Crystal record: Fe3MoAl2 (P3m1)

This crystal was derived from Fe2Al (P-3m1) by replacing 25% of the Fe by Mo in an ordered pattern.

We optimised the atoms and lattice with plane-wave r2SCAN in our DFT code, keeping the symmetry. For comparison we relaxed it with the hybrid HSE06 (our DFT code), PBEsol (our DFT code) and the machine-learned potential MACE-MPA-0.

Computing times, on virtual CPUs of a shared AMD EPYC server
Method | k-points | One run
r2SCAN (our DFT code) | 10×10×7 | 92 s on 1 CPU
PBEsol (our DFT code) | 10×10×7 | 56 s on 1 CPU
LAK (VASP) | 10×10×7 | not given
HSE06 (our DFT code) | 8×8×6 | 75 s on 6 CPUs
RPA@PBEsol (VASP) | n/a | not given
MACE-MPA-0 | n/a | under 1 s on 1 CPU
PBEsol+DMFT (w2dynamics) | 12×12×8 | not given
One run is the wall time to compute the 6-atom cell from scratch, at fixed geometry with those k-points, plus any analysis of its bands, orbitals and charges, which differs between methods. The RPA's time for a cell covers about twenty starts of its program, on the primitive cell and several k-meshes, which count as one run. DMFT's k-points and times are for primitive cells, which can have fewer atoms, and one run covers its bands and all the iterations of its loop.

r2SCAN tends to overstate a metal's moments. HSE06 tends to make a metal's bands too wide and its moments too large, so a GGA is often nearer to measurement. The density of states is a broadened average over interpolated bands, and can be 20% or more from the value at the Fermi level itself. Bulk Fe3MoAl2 was computed with parallel spins. At its relaxed geometry under PBEsol, one antiparallel start ends within 15 meV per magnetic atom, so the true order is left open. That test may not hold for r2SCAN, which finds much larger moments.

The crystal is trigonal (P3m1). Its primitive cell in POSCAR format:
Fe3MoAl2
1.0
4.1605 0 0
-2.0802 3.6031 0
0 0 5.2735
Al Mo Fe
2 1 3
Direct
0 0 0.9839
0 0 0.4942
0.3333 0.6667 0.1939
0.3333 0.6667 0.6945
0.6667 0.3333 0.3224
0.6667 0.3333 0.8111

Property | r2SCAN | HSE06 | PBEsol | MACE-MPA-0
Formation energy (eV/atom) | −0.094 | −0.063 | −0.136 | −0.137
Spin moment per atom (μB) | 1.13 | 1.33 | 0.78 | n/a
Volume per atom (Å³) | 13.18 | 13.68 | 12.49 | 12.94
Bulk modulus (GPa) | n/a | 141 | 180 | 177
Density of states within 0.4 eV of E_F (states/eV per atom) | 0.62 | 0.38 | 0.78 | n/a
Shear modulus (GPa) | n/a | 50 | 70 | 60
Debye temperature from elasticity (K) | n/a | 389 | 454 | 423

It has no band gap in r2SCAN, and the states at the Fermi level are mainly Fe d and Mo d. It has none in HSE06 either. Dynamical mean-field theory (PBEsol+DMFT in w2dynamics; U = 6.6 eV and J = 0.82 eV on Fe d; U = 3.2 eV and J = 0.53 eV on Mo d) describes the paramagnet at 600 K. Such results depend on U and J. The paramagnet is a bad metal, in which d electrons of Fe scatter too strongly to form quasiparticles, so it has no mass enhancement. It has unscreened d moments of up to 1.9 μB.

At 0 K, r2SCAN finds no imaginary vibration at the zone centre. Its r2SCAN energy of mixing from Fe2Al and Mo2Al in the P-3m1 structure is +125 meV/atom. The RPA's numerical error is about 5 meV per atom in a crystal with a clear gap and 15 in one without (40 in a magnetic metal), or at times three times that, so it doesn't resolve smaller differences. Its formation energies count from magnetic elements whose own energies can be 0.1 to 0.2 eV per atom off. In RPA@PBEsol (VASP), at the r2SCAN geometry and so with some strain energy, this crystal's formation energy from the elements is −0.095 eV/atom, and its energy of mixing from Fe2Al and Mo2Al in the P-3m1 structure is 100.0 meV/atom.